Relaxed structures: Y2AlN3

In Y2AlN3, every Y atom was replaced by Ti, Ga or In. Each began in the structure of Y2AlN3, and the atoms and the lattice relaxed within its symmetry.

Ti2AlN3 (C2/m), relaxed in PBE:
{"group": "C2/m", "cell": {"a": 9.409, "b": 4.2, "c": 5.941, "beta": 108.22}, "sites": [["Al", "4i", 0.1673, 0.5, 0.8402], ["N", "2b", 0, 0.5, 0], ["N", "2d", 0, 0.5, 0.5], ["N", "4i", 0.1715, 0, 0.8433], ["N", "4i", 0.1751, 0, 0.3235], ["Ti", "2a", 0, 0, 0], ["Ti", "2c", 0, 0, 0.5], ["Ti", "4i", 0.1699, 0.5, 0.3442]]}

Ga2AlN3 (C2/m), relaxed in r2SCAN:
{"group": "C2/m", "cell": {"a": 9.311, "b": 4.16, "c": 5.888, "beta": 108.47}, "sites": [["Al", "4i", 0.1661, 0.5, 0.8346], ["Ga", "2a", 0, 0, 0], ["Ga", "2c", 0, 0, 0.5], ["Ga", "4i", 0.1676, 0.5, 0.3327], ["N", "2b", 0, 0.5, 0], ["N", "2d", 0, 0.5, 0.5], ["N", "4i", 0.1685, 0, 0.8389], ["N", "4i", 0.1705, 0, 0.3305]]}

Ga2AlN3 (C2/m), relaxed in PBE:
{"group": "C2/m", "cell": {"a": 9.411, "b": 4.204, "c": 5.952, "beta": 108.47}, "sites": [["Al", "4i", 0.166, 0.5, 0.8347], ["Ga", "2a", 0, 0, 0], ["Ga", "2c", 0, 0, 0.5], ["Ga", "4i", 0.1677, 0.5, 0.3327], ["N", "2b", 0, 0.5, 0], ["N", "2d", 0, 0.5, 0.5], ["N", "4i", 0.1687, 0, 0.8395], ["N", "4i", 0.1711, 0, 0.3301]]}

In2AlN3 (C2/m), held on the lattice of Y2AlN3, relaxed in r2SCAN:
{"group": "C2/m", "cell": {"a": 10.471, "b": 4.735, "c": 6.621, "beta": 108.0}, "sites": [["Al", "4i", 0.1855, 0.5, 0.8516], ["In", "2a", 0, 0, 0], ["In", "2c", 0, 0, 0.5], ["In", "4i", 0.163, 0.5, 0.3292], ["N", "2b", 0, 0.5, 0], ["N", "2d", 0, 0.5, 0.5], ["N", "4i", 0.1776, 0, 0.8546], ["N", "4i", 0.1798, 0, 0.3215]]}

In2AlN3 (C2/m), held on the lattice of Y2AlN3, relaxed in PBE:
{"group": "C2/m", "cell": {"a": 10.512, "b": 4.755, "c": 6.647, "beta": 108.07}, "sites": [["Al", "4i", 0.1837, 0.5, 0.8509], ["In", "2a", 0, 0, 0], ["In", "2c", 0, 0, 0.5], ["In", "4i", 0.1637, 0.5, 0.3296], ["N", "2b", 0, 0.5, 0], ["N", "2d", 0, 0.5, 0.5], ["N", "4i", 0.1774, 0, 0.8547], ["N", "4i", 0.1811, 0, 0.3209]]}
